Relaxed structures from a DFT study of P on O's site in BeO (P63mc); neutral

They can include metastable forms, forms that only their symmetry keeps from distorting, and reference structures, such as a clean host or a free molecule. Many lattices were held, and may come from another functional.

A supercell with the defect (36 Be, 35 O and 1 P atoms, net moment 1 μB), relaxed in r2SCAN:
72
Lattice="8.0785 0 0 4.0393 6.9962 0 0 0 8.7474" pbc="T T T"
Be 4.034 3.885 0.013
P 8.111 1.574 1.588
O 2.727 1.534 1.655
O 5.348 1.542 1.658
O 4.024 3.879 1.659
O 9.423 3.927 1.655
O 6.689 3.964 1.656
O 5.43 6.145 1.656
O 8.082 6.222 1.66
O 10.74 6.195 1.658
Be 4.028 0.775 2.189
Be 2.677 3.101 2.19
Be 5.383 3.119 2.187
Be 4.046 5.436 2.187
Be 6.734 5.444 2.194
Be 9.417 5.434 2.189
Be 1.53 0.6 2.316
Be 6.48 0.634 2.341
Be 8.014 3.358 2.317
O 4.045 0.777 3.841
O 2.689 3.108 3.839
O 5.383 3.113 3.84
O 4.04 5.439 3.84
O 6.738 5.446 3.85
O 9.427 5.447 3.841
O 1.408 0.736 3.928
O 6.683 0.75 3.911
O 8.073 3.184 3.928
Be 8.091 1.563 4.321
Be 2.718 1.562 4.398
Be 5.36 1.573 4.403
Be 4.035 3.886 4.375
Be 6.708 3.909 4.408
Be 9.443 3.906 4.398
Be 5.392 6.189 4.408
Be 8.08 6.221 4.387
Be 10.774 6.189 4.403
O 2.719 1.57 6.02
O 5.368 1.57 6.022
O 8.08 1.557 5.998
O 4.038 3.887 6.033
O 6.706 3.901 6.025
O 9.45 3.903 6.02
O 5.385 6.19 6.025
O 8.081 6.221 6.03
O 10.775 6.197 6.021
Be 1.378 0.761 6.487
Be 6.709 0.765 6.49
Be 8.079 3.146 6.487
Be 4.041 0.78 6.571
Be 2.698 3.113 6.57
Be 5.38 3.116 6.574
Be 4.041 5.434 6.574
Be 6.733 5.443 6.574
Be 9.427 5.443 6.57
O 1.401 0.746 8.088
O 6.685 0.751 8.1
O 8.079 3.174 8.089
O 4.043 0.777 8.213
O 2.688 3.107 8.222
O 5.386 3.109 8.225
O 4.038 5.444 8.225
O 6.738 5.446 8.21
O 9.426 5.446 8.213
Be 8.081 1.557 8.395
Be 2.685 1.541 8.729
Be 5.393 1.547 8.728
Be 6.742 3.891 8.737
Be 9.409 3.888 8.729
Be 5.394 6.227 8.737
Be 8.079 6.22 8.743
Be 10.768 6.231 8.728

A supercell with the defect (96 Be, 95 O and 1 P atoms, net moment 1 μB), relaxed in r2SCAN:
192
Lattice="10.7714 0 0 5.3857 9.3283 0 0 0 13.1211" pbc="T T T"
Be 4.031 3.882 -0.001
Be 6.732 3.884 -0.001
Be 5.384 6.219 -0.001
O 5.383 1.555 1.648
P 10.806 1.578 1.595
O 8.074 6.216 1.647
O 13.463 6.216 1.647
O 2.741 1.528 1.655
O 8.028 1.539 1.657
O 4.029 3.88 1.653
O 6.722 3.883 1.653
O 12.123 3.948 1.655
O 9.37 3.994 1.656
O 5.378 6.209 1.653
O 10.771 6.235 1.654
O 6.796 8.448 1.656
O 9.438 8.543 1.654
O 12.113 8.548 1.654
O 14.77 8.508 1.657
Be 4.07 0.77 2.189
Be 6.688 0.775 2.189
Be 2.676 3.101 2.193
Be 5.378 3.111 2.184
Be 8.079 3.123 2.191
Be 4.037 5.433 2.184
Be 6.728 5.438 2.183
Be 9.401 5.493 2.192
Be 12.128 5.474 2.189
Be 8.111 7.727 2.192
Be 13.439 7.734 2.189
Be 5.396 7.765 2.191
Be 10.774 7.776 2.189
Be 1.544 0.583 2.315
Be 9.163 0.619 2.339
Be 10.709 3.38 2.312
O 4.054 0.774 3.846
O 6.724 0.778 3.845
O 2.686 3.106 3.848
O 5.383 3.109 3.839
O 8.079 3.112 3.849
O 4.037 5.439 3.839
O 6.732 5.441 3.839
O 12.122 5.457 3.846
O 5.388 7.772 3.849
O 10.775 7.777 3.844
O 13.46 7.767 3.845
O 1.411 0.73 3.931
O 9.372 0.746 3.913
O 10.764 3.19 3.931
O 9.42 5.46 3.852
O 8.092 7.761 3.852
Be 10.783 1.562 4.334
Be 2.717 1.554 4.409
Be 5.385 1.557 4.381
Be 8.052 1.567 4.413
Be 4.037 3.885 4.372
Be 6.726 3.889 4.373
Be 9.406 3.913 4.419
Be 12.129 3.909 4.409
Be 5.385 6.212 4.374
Be 8.077 6.218 4.386
Be 10.772 6.226 4.383
Be 13.465 6.217 4.381
Be 6.745 8.52 4.42
Be 9.431 8.548 4.383
Be 12.115 8.549 4.382
Be 14.809 8.521 4.414
O 2.706 1.56 6.046
O 5.387 1.556 6.029
O 8.068 1.561 6.044
O 10.772 1.555 6.016
O 4.042 3.888 6.024
O 6.727 3.889 6.025
O 12.129 3.896 6.046
O 5.385 6.213 6.025
O 8.075 6.217 6.033
O 10.772 6.221 6.03
O 13.467 6.219 6.029
O 14.811 8.538 6.044
O 9.427 8.55 6.03
O 12.119 8.551 6.028
O 9.411 3.897 6.051
O 6.733 8.533 6.051
Be 1.348 0.778 6.553
Be 4.046 0.776 6.567
Be 6.727 0.777 6.567
Be 9.428 0.78 6.554
Be 2.702 3.115 6.568
Be 5.385 3.112 6.562
Be 8.068 3.117 6.571
Be 10.772 3.111 6.552
Be 4.041 5.44 6.562
Be 6.73 5.44 6.564
Be 9.424 5.45 6.57
Be 12.12 5.448 6.567
Be 5.387 7.761 6.571
Be 8.085 7.769 6.57
Be 10.773 7.775 6.564
Be 13.461 7.77 6.568
O 1.349 0.777 8.202
O 4.047 0.775 8.209
O 6.728 0.775 8.209
O 9.424 0.777 8.202
O 2.701 3.114 8.206
O 5.386 3.111 8.213
O 8.07 3.114 8.208
O 10.772 3.113 8.202
O 4.04 5.441 8.213
O 6.731 5.441 8.214
O 9.426 5.45 8.211
O 12.119 5.45 8.209
O 5.385 7.764 8.208
O 8.086 7.77 8.211
O 10.773 7.775 8.212
O 13.46 7.771 8.209
Be 2.702 1.558 8.727
Be 5.386 1.556 8.747
Be 8.071 1.559 8.729
Be 10.772 1.555 8.724
Be 4.041 3.888 8.749
Be 6.729 3.888 8.75
Be 9.417 3.893 8.727
Be 12.126 3.893 8.727
Be 5.385 6.215 8.75
Be 8.078 6.219 8.748
Be 10.772 6.222 8.746
Be 13.465 6.219 8.747
Be 6.734 8.541 8.727
Be 14.81 8.542 8.729
Be 9.428 8.55 8.746
Be 12.117 8.55 8.746
O 2.71 1.562 10.364
O 5.387 1.556 10.395
O 8.064 1.562 10.367
O 10.772 1.555 10.37
O 4.041 3.888 10.4
O 6.729 3.888 10.4
O 9.409 3.899 10.364
O 12.133 3.899 10.363
O 5.385 6.215 10.4
O 8.076 6.218 10.394
O 10.772 6.221 10.393
O 13.466 6.219 10.395
O 6.734 8.532 10.364
O 14.809 8.534 10.367
O 9.427 8.551 10.393
O 12.118 8.551 10.394
Be 1.381 0.758 10.855
Be 4.044 0.778 10.924
Be 6.73 0.779 10.925
Be 9.396 0.761 10.857
Be 2.693 3.11 10.92
Be 5.385 3.111 10.934
Be 8.079 3.112 10.921
Be 10.772 3.15 10.855
Be 4.04 5.441 10.934
Be 6.732 5.441 10.934
Be 9.423 5.446 10.924
Be 12.12 5.446 10.924
Be 5.388 7.773 10.921
Be 8.081 7.77 10.924
Be 10.773 7.775 10.929
Be 13.464 7.771 10.925
O 1.404 0.742 12.459
O 9.375 0.748 12.47
O 10.77 3.178 12.457
O 4.048 0.775 12.576
O 6.728 0.777 12.578
O 2.684 3.104 12.582
O 5.383 3.109 12.586
O 8.084 3.107 12.584
O 4.038 5.44 12.586
O 6.731 5.441 12.587
O 9.424 5.453 12.572
O 12.12 5.451 12.575
O 5.386 7.779 12.584
O 8.087 7.767 12.573
O 10.774 7.776 12.58
O 13.462 7.77 12.577
Be 10.772 1.556 12.77
Be 2.688 1.539 13.1
Be 8.083 1.546 13.097
Be 5.384 1.554 13.111
Be 9.432 3.897 13.106
Be 12.102 3.893 13.1
Be 8.079 6.219 13.112
Be 10.771 6.223 13.112
Be 13.463 6.218 13.111
Be 9.428 8.548 13.112
Be 6.744 8.552 13.106
Be 12.117 8.551 13.111
Be 14.806 8.558 13.098

A supercell with the defect (36 Be, 35 O and 1 P atoms, net moment 1 μB), relaxed in HSE06 with r2SCAN's correction to the forces for the k-mesh:
72
Lattice="8.0527 0 0 4.0263 6.9738 0 0 0 8.7199" pbc="T T T"
Be 4.029 3.876 0.006
O 5.289 1.538 1.643
P 8.034 1.505 1.572
O 2.775 1.552 1.642
O 4.039 3.889 1.646
O 6.718 3.895 1.646
O 9.417 3.918 1.645
O 5.394 6.203 1.644
O 8.047 6.191 1.647
O 10.692 6.153 1.64
Be 4.028 0.772 2.178
Be 2.697 3.105 2.172
Be 5.365 3.089 2.174
Be 4.018 5.441 2.174
Be 6.706 5.434 2.175
Be 9.388 5.431 2.178
Be 1.605 0.73 2.315
Be 6.469 0.673 2.292
Be 8.086 3.371 2.328
O 4.019 0.767 3.828
O 2.686 3.103 3.821
O 5.364 3.099 3.82
O 4.022 5.428 3.819
O 6.707 5.421 3.818
O 9.384 5.419 3.824
O 6.639 0.738 3.908
O 1.401 0.75 3.905
O 8.051 3.155 3.898
Be 8.045 1.535 4.301
Be 2.715 1.562 4.389
Be 5.338 1.554 4.382
Be 4.029 3.876 4.355
Be 6.684 3.884 4.379
Be 9.422 3.885 4.385
Be 5.372 6.172 4.374
Be 8.05 6.194 4.366
Be 10.728 6.169 4.377
O 8.05 1.543 5.972
O 2.707 1.563 6
O 5.341 1.561 5.996
O 4.027 3.872 6.006
O 6.688 3.88 5.996
O 9.416 3.879 5.998
O 5.368 6.168 5.993
O 8.05 6.192 6.004
O 10.735 6.164 5.994
Be 1.367 0.758 6.458
Be 4.022 0.773 6.545
Be 6.673 0.754 6.455
Be 2.689 3.103 6.547
Be 5.358 3.1 6.545
Be 8.049 3.124 6.462
Be 4.022 5.417 6.543
Be 6.705 5.421 6.543
Be 9.39 5.42 6.543
O 1.391 0.745 8.059
O 6.647 0.739 8.05
O 8.049 3.149 8.07
O 4.02 0.767 8.177
O 2.681 3.1 8.192
O 5.367 3.097 8.191
O 4.023 5.43 8.189
O 6.706 5.42 8.183
O 9.384 5.42 8.178
Be 8.048 1.537 8.353
Be 2.681 1.539 8.701
Be 5.37 1.532 8.702
Be 6.723 3.865 8.694
Be 9.384 3.867 8.698
Be 5.373 6.213 8.693
Be 8.05 6.194 8.708
Be 10.724 6.206 8.696

A supercell with the defect (36 Be, 35 O and 1 P atoms, net moment 1 μB), relaxed in PBEsol with r2SCAN's correction to the forces for the k-mesh:
72
Lattice="8.0834 0 0 4.0417 7.0004 0 0 0 8.7516" pbc="T T T"
Be 4.046 3.889 0.006
O 5.33 1.538 1.648
P 8.059 1.532 1.578
O 2.768 1.554 1.648
O 6.744 3.912 1.649
O 9.467 3.946 1.648
O 10.731 6.157 1.645
O 4.06 3.894 1.653
O 5.414 6.221 1.65
O 8.077 6.217 1.653
Be 4.046 0.774 2.187
Be 2.704 3.12 2.179
Be 5.394 3.099 2.182
Be 6.737 5.449 2.186
Be 9.42 5.45 2.19
Be 4.032 5.455 2.181
Be 6.515 0.635 2.301
Be 1.607 0.701 2.336
Be 8.136 3.368 2.321
O 4.032 0.773 3.839
O 2.696 3.115 3.834
O 5.386 3.11 3.833
O 4.037 5.447 3.833
O 6.731 5.445 3.833
O 9.418 5.443 3.84
O 6.666 0.738 3.922
O 1.402 0.752 3.921
O 8.083 3.174 3.914
Be 8.072 1.547 4.307
Be 2.724 1.571 4.405
Be 5.359 1.561 4.395
Be 4.045 3.889 4.371
Be 6.712 3.901 4.392
Be 9.458 3.902 4.4
Be 5.389 6.192 4.395
Be 8.08 6.219 4.383
Be 10.769 6.189 4.396
O 2.715 1.57 6.023
O 5.36 1.568 6.016
O 8.079 1.552 5.992
O 4.042 3.887 6.028
O 6.711 3.899 6.015
O 9.454 3.896 6.02
O 5.386 6.195 6.018
O 8.079 6.219 6.027
O 10.776 6.187 6.017
Be 1.367 0.765 6.482
Be 6.698 0.759 6.475
Be 8.078 3.141 6.479
Be 4.036 0.778 6.57
Be 2.698 3.117 6.572
Be 5.378 3.113 6.568
Be 4.036 5.438 6.57
Be 6.729 5.444 6.569
Be 9.425 5.443 6.569
O 6.671 0.744 8.079
O 1.39 0.753 8.096
O 8.078 3.171 8.09
O 4.033 0.774 8.209
O 2.691 3.113 8.222
O 5.388 3.109 8.22
O 4.037 5.45 8.221
O 6.729 5.446 8.214
O 9.419 5.444 8.207
Be 8.071 1.554 8.382
Be 2.687 1.547 8.732
Be 5.394 1.538 8.731
Be 6.75 3.882 8.726
Be 9.419 3.884 8.732
Be 5.39 6.238 8.727
Be 8.08 6.219 8.74
Be 10.767 6.231 8.731
